Relaxed structures: TiCl2

In TiCl2, every Cl atom was replaced by F or Br. Each began in the structure of TiCl2, and the atoms and the lattice relaxed within its symmetry.

TiCl2 (R3m), relaxed in HSE06+D3 (VASP):
{"group": "R3m", "cell": {"a": 3.22, "c": 19.143}, "sites": [["Cl", "3a", 0, 0, 0.2512], ["Cl", "3a", 0, 0, 0.4155], ["Ti", "3a", 0, 0, 0]]}

TiCl2 (R3m), relaxed in optB88-vdW (CP2K):
{"group": "R3m", "cell": {"a": 3.277, "c": 18.709}, "sites": [["Cl", "3a", 0, 0, 0.2483], ["Cl", "3a", 0, 0, 0.4184], ["Ti", "3a", 0, 0, 0]]}

TiF2 (R3m), relaxed in HSE06+D3 (VASP):
{"group": "R3m", "cell": {"a": 2.815, "c": 15.075}, "sites": [["F", "3a", 0, 0, 0.2486], ["F", "3a", 0, 0, 0.4181], ["Ti", "3a", 0, 0, 0.0001]]}

TiF2 (R3m), relaxed in rVV10 (our DFT code):
{"group": "R3m", "cell": {"a": 2.868, "c": 14.936}, "sites": [["F", "3a", 0, 0, 0.58], ["F", "3a", 0, 0, 0.7533], ["Ti", "3a", 0, 0, 0.9999]]}

TiF2 (R3m), relaxed in r2SCAN+D3(BJ) (our DFT code):
{"group": "R3m", "cell": {"a": 2.818, "c": 14.87}, "sites": [["F", "3a", 0, 0, 0.2473], ["F", "3a", 0, 0, 0.4194], ["Ti", "3a", 0, 0, 0.0001]]}

TiF2 (R3m), relaxed in r2SCAN+rVV10 (VASP):
{"group": "R3m", "cell": {"a": 2.826, "c": 14.69}, "sites": [["F", "3a", 0, 0, 0.246], ["F", "3a", 0, 0, 0.4208], ["Ti", "3a", 0, 0, 0.0001]]}

TiF2 (R3m), relaxed in optB88-vdW (CP2K):
{"group": "R3m", "cell": {"a": 2.849, "c": 14.841}, "sites": [["F", "3a", 0, 0, 0.2466], ["F", "3a", 0, 0, 0.4202], ["Ti", "3a", 0, 0, 0.0001]]}

TiBr2 (R3m), relaxed in HSE06+D3 (VASP):
{"group": "R3m", "cell": {"a": 3.408, "c": 20.38}, "sites": [["Br", "3a", 0, 0, 0.5844], ["Br", "3a", 0, 0, 0.7489], ["Ti", "3a", 0, 0, 0]]}

TiBr2 (R3m), relaxed in rVV10 (our DFT code):
{"group": "R3m", "cell": {"a": 3.488, "c": 19.938}, "sites": [["Br", "3a", 0, 0, 0.5808], ["Br", "3a", 0, 0, 0.7524], ["Ti", "3a", 0, 0, 0]]}

TiBr2 (R3m), relaxed in r2SCAN+D3(BJ) (our DFT code):
{"group": "R3m", "cell": {"a": 3.436, "c": 19.915}, "sites": [["Br", "3a", 0, 0, 0.582], ["Br", "3a", 0, 0, 0.7512], ["Ti", "3a", 0, 0, 0]]}

TiBr2 (R3m), relaxed in r2SCAN+rVV10 (VASP):
{"group": "R3m", "cell": {"a": 3.442, "c": 19.98}, "sites": [["Br", "3a", 0, 0, 0.582], ["Br", "3a", 0, 0, 0.7512], ["Ti", "3a", 0, 0, 0]]}

TiBr2 (R3m), relaxed in optB88-vdW (CP2K):
{"group": "R3m", "cell": {"a": 3.478, "c": 19.973}, "sites": [["Br", "3a", 0, 0, 0.2482], ["Br", "3a", 0, 0, 0.4186], ["Ti", "3a", 0, 0, 0]]}

TiBr2 (R3m), held on the lattice of TiCl2, relaxed in HSE06+D3 (VASP):
{"group": "R3m", "cell": {"a": 3.22, "c": 19.138}, "sites": [["Br", "3a", 0, 0, 0.2442], ["Br", "3a", 0, 0, 0.4225], ["Ti", "3a", 0, 0, 0]]}

TiBr2 (R3m), held on the lattice of TiCl2, relaxed in rVV10 (our DFT code):
{"group": "R3m", "cell": {"a": 3.293, "c": 18.72}, "sites": [["Br", "3a", 0, 0, 0.5747], ["Br", "3a", 0, 0, 0.7585], ["Ti", "3a", 0, 0, 0]]}

TiBr2 (R3m), held on the lattice of TiCl2, relaxed in r2SCAN+D3(BJ) (our DFT code):
{"group": "R3m", "cell": {"a": 3.246, "c": 18.704}, "sites": [["Br", "3a", 0, 0, 0.2425], ["Br", "3a", 0, 0, 0.4243], ["Ti", "3a", 0, 0, 0]]}

TiBr2 (R3m), held on the lattice of TiCl2, relaxed in r2SCAN+rVV10 (VASP):
{"group": "R3m", "cell": {"a": 3.251, "c": 18.76}, "sites": [["Br", "3a", 0, 0, 0.2424], ["Br", "3a", 0, 0, 0.4244], ["Ti", "3a", 0, 0, 0]]}

TiBr2 (R3m), held on the lattice of TiCl2, relaxed in optB88-vdW (CP2K):
{"group": "R3m", "cell": {"a": 3.277, "c": 18.709}, "sites": [["Br", "3a", 0, 0, 0.5751], ["Br", "3a", 0, 0, 0.7581], ["Ti", "3a", 0, 0, 0]]}
